Relaxed structures: Ge3Sb2Se3Te3

In Ge3Sb2Se3Te3, every Sb atom was replaced by Sc or Bi. Each began in the structure of Ge3Sb2Se3Te3, and the atoms and the lattice relaxed within its symmetry.

Ge3Sb2Se3Te3 (C2/m), unstable to distortion according to a learned potential, relaxed in optB88-vdW (CP2K):
{"group": "C2/m", "cell": {"a": 13.493, "b": 5.941, "c": 8.44, "beta": 110.01}, "sites": [["Ge", "2c", 0, 0, 0.5], ["Ge", "4i", 0.1816, 0.5, 0.3431], ["Sb", "4i", 0.1625, 0.5, 0.8314], ["Se", "2d", 0, 0.5, 0.5], ["Se", "4i", 0.1719, 0, 0.8156], ["Te", "2b", 0, 0.5, 0], ["Te", "4i", 0.1543, 0, 0.3167]]}

Ge3Sc2Se3Te3 (C2/m), relaxed in PBEsol (GPAW):
{"group": "C2/m", "cell": {"a": 12.783, "b": 5.624, "c": 7.975, "beta": 109.95}, "sites": [["Ge", "2c", 0, 0, 0.5], ["Ge", "4i", 0.1767, 0.5, 0.3456], ["Sc", "4i", 0.1625, 0.5, 0.8379], ["Se", "2d", 0, 0.5, 0.5], ["Se", "4i", 0.1782, 0, 0.8285], ["Te", "2b", 0, 0.5, 0], ["Te", "4i", 0.1587, 0, 0.3076]]}

Ge3Sc2Se3Te3 (C2/m), relaxed in optB88-vdW (CP2K):
{"group": "C2/m", "cell": {"a": 13.075, "b": 5.786, "c": 8.148, "beta": 109.61}, "sites": [["Ge", "2c", 0, 0, 0.5], ["Ge", "4i", 0.1805, 0.5, 0.3454], ["Sc", "4i", 0.1601, 0.5, 0.8374], ["Se", "2d", 0, 0.5, 0.5], ["Se", "4i", 0.177, 0, 0.8356], ["Te", "2b", 0, 0.5, 0], ["Te", "4i", 0.1599, 0, 0.3032]]}

Ge3Bi2Se3Te3 (C2/m), unstable to distortion according to a learned potential, relaxed in PBEsol (GPAW):
{"group": "C2/m", "cell": {"a": 13.204, "b": 5.812, "c": 8.4, "beta": 110.36}, "sites": [["Bi", "4i", 0.167, 0.5, 0.8346], ["Ge", "2c", 0, 0, 0.5], ["Ge", "4i", 0.1727, 0.5, 0.3408], ["Se", "2d", 0, 0.5, 0.5], ["Se", "4i", 0.1749, 0, 0.8058], ["Te", "2b", 0, 0.5, 0], ["Te", "4i", 0.1565, 0, 0.331]]}

Ge3Bi2Se3Te3 (C2/m), unstable to distortion according to a learned potential, relaxed in optB88-vdW (CP2K):
{"group": "C2/m", "cell": {"a": 13.636, "b": 6.011, "c": 8.594, "beta": 110.29}, "sites": [["Bi", "4i", 0.1644, 0.5, 0.8335], ["Ge", "2c", 0, 0, 0.5], ["Ge", "4i", 0.1781, 0.5, 0.3448], ["Se", "2d", 0, 0.5, 0.5], ["Se", "4i", 0.1746, 0, 0.8097], ["Te", "2b", 0, 0.5, 0], ["Te", "4i", 0.1544, 0, 0.3227]]}
